Relaxed structures: GeTe

In a sheet of GeTe, every Ge atom was replaced by Sn or Pb. Each began in the structure of GeTe, and the atoms and the in-plane lattice relaxed within its symmetry.

A sheet of GeTe, relaxed in PBEsol (GPAW):
8
Lattice="3.9989 0 0 0 10.2042 0 0 0 16.4454" pbc="T T F"
Te 0 1.85 6.505
Te 1.999 8.354 6.505
Ge 1.999 1.033 8.208
Ge 0 4.069 8.237
Ge 1.999 6.135 8.237
Ge 0 9.171 8.208
Te 1.999 3.252 9.94
Te 0 6.952 9.94

A sheet of SnTe, relaxed in PBEsol (GPAW):
8
Lattice="4.2909 0 0 0 11.405 0 0 0 16.7929" pbc="T T F"
Te 0 1.833 6.743
Te 2.145 9.572 6.743
Sn 0 4.47 8.144
Sn 2.145 6.935 8.144
Sn 2.145 1.232 8.649
Sn 0 10.173 8.649
Te 2.145 3.87 10.05
Te 0 7.535 10.05

A sheet of PbTe, relaxed in PBEsol (GPAW):
8
Lattice="4.418 0 0 0 11.9401 0 0 0 17.2249" pbc="T T F"
Te 0 1.773 7.037
Te 2.209 10.167 7.037
Pb 0 4.604 8.218
Pb 2.209 7.336 8.218
Pb 2.209 1.366 9.007
Pb 0 10.574 9.007
Te 2.209 4.197 10.187
Te 0 7.743 10.187
